Ta4CuPt3Al8 (Immm)

This crystal was derived from TaNiAl2 (I4/mmm; itself made from TaAl3 by substitution) by replacing Ni by Ti, then replacing Ti by Cu, then replacing 75% of the Cu by Pt in an ordered pattern.

We optimised the atoms and lattice with plane-wave PBE in VASP, keeping the symmetry. For comparison we relaxed it with the machine-learned potential PET-OMat-S.

Computing times, on virtual CPUs of a shared server
Method | k-points | One run
PBE (VASP) | 6×6×6 | 2.6 min on 8 CPUs
PET-OMat-S | n/a | under 1 s on 1 CPU
One run is the wall time to compute the 16-atom cell from scratch, at fixed geometry with those k-points, plus any analysis of its bands, orbitals and charges, which differs between methods.

A machine-learned potential finds that this structure, once disturbed, distorts and gains at least 59 meV per atom. The density of states is a broadened average over interpolated bands, and can be 20% or more from the value at the Fermi level itself.

{"space_group": "Immm (No. 71)", "abc_angstrom": [5.663, 7.895, 11.303], "angles": [90, 90, 90], "sites": [["Al", "16o", 0.2498, 0.2495, 0.1252], ["Pt", "4j", 0, 0.5, 0.2481], ["Pt", "2c", 0, 0, 0.5], ["Cu", "2a", 0, 0, 0], ["Ta", "4i", 0, 0, 0.2457], ["Ta", "2d", 0, 0.5, 0], ["Ta", "2b", 0.5, 0, 0]]}

Method | Formation energy (eV/atom) | Volume per atom (Å³) | Density of states within 0.4 eV of E_F (states/eV per atom)
PBE | −0.224 | 15.79 | 0.80
PET-OMat-S | −0.235 | 15.90 | n/a

It has no band gap in PBE. The force field EAM has no result, as it relaxes the crystal to another structure.

At 0 K, PET-OMat-S finds it unstable, with imaginary vibration at the zone centre (down to 26i cm⁻¹).